Relaxed structures: Pd5ZnP

One point defect at a time was put into Pd5ZnP: P-on-Zn antisite; Pd interstitial. The perfect cell has 28 atoms. Its lattice was held, and the atoms relaxed.

Pd5ZnP (P4/mmm), relaxed in r2SCAN:
{"group": "P4/mmm", "cell": {"a": 3.89, "c": 6.809}, "sites": [["P", "1b", 0, 0, 0.5], ["Pd", "1a", 0, 0, 0], ["Pd", "4i", 0, 0.5, 0.2925], ["Zn", "1c", 0.5, 0.5, 0]]}

Pd5ZnP (P4/mmm), relaxed in PBEsol:
{"group": "P4/mmm", "cell": {"a": 3.865, "c": 6.757}, "sites": [["P", "1b", 0, 0, 0.5], ["Pd", "1a", 0, 0, 0], ["Pd", "4i", 0, 0.5, 0.2924], ["Zn", "1c", 0.5, 0.5, 0]]}

Pd5ZnP (P4/mmm), relaxed in r2SCAN+rVV10:
{"group": "P4/mmm", "cell": {"a": 3.875, "c": 6.78}, "sites": [["P", "1b", 0, 0, 0.5], ["Pd", "1a", 0, 0, 0], ["Pd", "4i", 0, 0.5, 0.2921], ["Zn", "1c", 0.5, 0.5, 0]]}

A neutral P-on-Zn antisite in Pd5ZnP (P4/mmm), 28-atom cell, relaxed in r2SCAN:
{"group": "I-4m2", "cell": {"a": 7.78, "c": 13.618}, "sites": [["P", "2a", 0, 0, 0], ["P", "8h", 0.2486, 0.2514, 0.25], ["Pd", "8g", 0.245, 0.245, 0.5], ["Pd", "8i", 0, 0.1924, 0.8623], ["Pd", "8i", 0, 0.2002, 0.3495], ["Pd", "8i", 0, 0.3021, 0.6579], ["Pd", "8i", 0, 0.3033, 0.1514], ["Zn", "2b", 0, 0, 0.5], ["Zn", "4f", 0, 0.5, 0.5033]]}

A neutral P-on-Zn antisite in Pd5ZnP (P4/mmm), 28-atom cell, relaxed in PBEsol:
{"group": "I-4m2", "cell": {"a": 7.73, "c": 13.514}, "sites": [["P", "2a", 0, 0, 0], ["P", "8h", 0.2493, 0.2507, 0.25], ["Pd", "8g", 0.2494, 0.2494, 0.5], ["Pd", "8i", 0, 0.1904, 0.8589], ["Pd", "8i", 0, 0.1989, 0.3501], ["Pd", "8i", 0, 0.3034, 0.6564], ["Pd", "8i", 0, 0.3052, 0.1526], ["Zn", "2b", 0, 0, 0.5], ["Zn", "4f", 0, 0.5, 0.5021]]}

A neutral P-on-Zn antisite in Pd5ZnP (P4/mmm), 28-atom cell, relaxed in r2SCAN+rVV10:
{"group": "I-4m2", "cell": {"a": 7.75, "c": 13.559}, "sites": [["P", "2a", 0, 0, 0], ["P", "8h", 0.2489, 0.2511, 0.25], ["Pd", "8g", 0.2465, 0.2465, 0.5], ["Pd", "8i", 0, 0.1915, 0.8609], ["Pd", "8i", 0, 0.1992, 0.3498], ["Pd", "8i", 0, 0.3029, 0.657], ["Pd", "8i", 0, 0.3046, 0.1517], ["Zn", "2b", 0, 0, 0.5], ["Zn", "4f", 0, 0.5, 0.5028]]}

A neutral Pd interstitial in Pd5ZnP (P4/mmm), 28-atom cell, relaxed in r2SCAN:
{"group": "I4/mmm", "cell": {"a": 7.78, "c": 13.618}, "sites": [["P", "8h", 0.2483, 0.2483, 0.5], ["Pd", "2a", 0, 0, 0], ["Pd", "8f", 0.25, 0.25, 0.25], ["Pd", "16n", 0, 0.244, 0.3958], ["Pd", "16n", 0, 0.2668, 0.1098], ["Zn", "4d", 0, 0.5, 0.25], ["Zn", "4e", 0, 0, 0.246]]}

A neutral Pd interstitial in Pd5ZnP (P4/mmm), 28-atom cell, relaxed in PBEsol:
{"group": "I4/mmm", "cell": {"a": 7.73, "c": 13.514}, "sites": [["P", "8h", 0.2486, 0.2486, 0.5], ["Pd", "2a", 0, 0, 0], ["Pd", "8f", 0.25, 0.25, 0.25], ["Pd", "16n", 0, 0.244, 0.3958], ["Pd", "16n", 0, 0.2668, 0.1096], ["Zn", "4d", 0, 0.5, 0.25], ["Zn", "4e", 0, 0, 0.246]]}

A neutral Pd interstitial in Pd5ZnP (P4/mmm), 28-atom cell, relaxed in r2SCAN+rVV10:
{"group": "I4/mmm", "cell": {"a": 7.75, "c": 13.559}, "sites": [["P", "8h", 0.2485, 0.2485, 0.5], ["Pd", "2a", 0, 0, 0], ["Pd", "8f", 0.25, 0.25, 0.25], ["Pd", "16n", 0, 0.2439, 0.3956], ["Pd", "16n", 0, 0.2669, 0.11], ["Zn", "4d", 0, 0.5, 0.25], ["Zn", "4e", 0, 0, 0.2459]]}
